Tetragonal Ga5AlB2Sb8 from first principles

Ga5AlB2Sb8 was modelled from Ga5AlB2P8 (I-4; itself made from GaP by substitution) by replacing P by Sb.

Method
The geometry is from HSE06 (our DFT code, 420 eV cutoff) under symmetry constraints. Single-point runs followed with the hybrid DD-r2SCANH+SOC (our DFT code). Values from r2SCAN (our DFT code) follow a separate relaxation.

Computing times, on virtual CPUs of a shared AMD EPYC server
Method | k-points | One run
HSE06 (our DFT code) | 3×3×3 | 1.8 min on 2 CPUs
r2SCAN (our DFT code) | 5×5×5 | 79 s on 2 CPUs
SCAN (VASP) | 5×5×5 | not given
TASK (VASP) | 5×5×5 | not given
DD-r2SCANH+SOC (our DFT code) | 3×3×3 | 2.3 min on 16 CPUs
One run is the wall time to compute the 16-atom cell from scratch, at fixed geometry with those k-points, plus any analysis of its bands, orbitals and charges, which differs between methods. One run of DD-r2SCANH+SOC (our DFT code) leaves out the run for its permittivity. Semilocal runs correct the energies, forces and stresses of HSE06 (our DFT code) for a coarse k-mesh, and a single run's time leaves them out.

DD-r2SCANH is a dielectric-dependent global hybrid on r2SCAN, whose share of exact exchange is 1/ε∞. By the cell's electronic permittivity in r2SCAN, 1/ε∞ is 6.8%. The HSE06 k-mesh is coarse, which can put its gap about 0.05 eV off.

Properties
Method | Band gap (eV) | Formation energy (eV/atom) | Volume per atom (Å³) | Harmonic-mean hole mass (m_e)
HSE06 | 0.87 | −0.034 | 25.78 | n/a
r2SCAN | 0.53 | −0.023 | 25.86 | 0.11
DD-r2SCANH+SOC | 0.60 | n/a | n/a | n/a

In HSE06 the gap is direct. LDA in the program GPAW disagrees on the band gap, giving 0.22 eV. Local-orbital rev-vdW-DF2 in the program CP2K disagrees on the band gap, giving 0.25 eV.

Stability
At 0 K, HSE06 finds no imaginary vibration at the zone centre.

Structure
The crystal is tetragonal (I-4). Its primitive cell in fractional coordinates:
a, b, c = 5.915, 5.915, 12.509 Å; α, β, γ = 103.68°, 76.32°, 90°
B 0.872 0.628 0.256
B 0.628 0.872 0.744
Al 0.5 0.5 0
Sb 0.0508 0.9151 0.3651
Sb 0.5841 0.45 0.3651
Sb 0.9151 0.5841 0.6349
Sb 0.3486 0.715 0.8655
Sb 0.715 0.786 0.1345
Sb 0.45 0.0508 0.6349
Sb 0.786 0.1505 0.8655
Sb 0.1505 0.3486 0.1345
Ga 0 0 0
Ga 0.2498 0.7502 0.5004
Ga 0.3789 0.1211 0.2422
Ga 0.7502 0.2498 0.4996
Ga 0.1211 0.3789 0.7578